Relaxed structures: NbTaSi3C5

The amount of N in NbTaSi3C5 was varied, by putting it in place of one C atom (site 3 of 5) in cells of 30 and 10 atoms. In each cell the atoms and the lattice relaxed.

N substituting for C (site 3 of 5) in NbTaSi3C5 (P3m1), 6.67% N, relaxed in PBEsol (VASP):
{"group": "P31m", "cell": {"a": 5.466, "c": 13.534}, "sites": [["C", "1a", 0, 0, 0.7763], ["C", "2b", "1/3", "2/3", 0.1399], ["C", "2b", "1/3", "2/3", 0.7732], ["C", "3c", 0, 0.3265, 0.5459], ["C", "3c", 0, 0.3323, 0.9585], ["C", "3c", 0, 0.6671, 0.3226], ["N", "1a", 0, 0, 0.1398], ["Nb", "1a", 0, 0, 0.619], ["Nb", "2b", "1/3", "2/3", 0.6093], ["Si", "1a", 0, 0, 0.9983], ["Si", "2b", "1/3", "2/3", 0.9997], ["Si", "3c", 0, 0.3352, 0.8146], ["Si", "3c", 0, 0.6635, 0.1877], ["Ta", "3c", 0, 0.3338, 0.3948]]}

N substituting for C (site 3 of 5) in NbTaSi3C5 (P3m1), 20% N, relaxed in PBEsol (VASP):
10
Lattice="1.5774 -2.7321 0 -3.1548 0 0 0 0 -13.4589" pbc="T T T"
N -1.577 -0.911 -11.607
Si 0 -1.821 -10.911
C 0 -1.821 -9.158
Ta 0 0 -8.147
C 0 0 -6.092
Nb -1.577 -0.911 -5.238
C -1.577 -0.911 -3.005
Si 0 0 -2.507
C 0 0 -0.509
Si -1.577 -0.911 -0.027
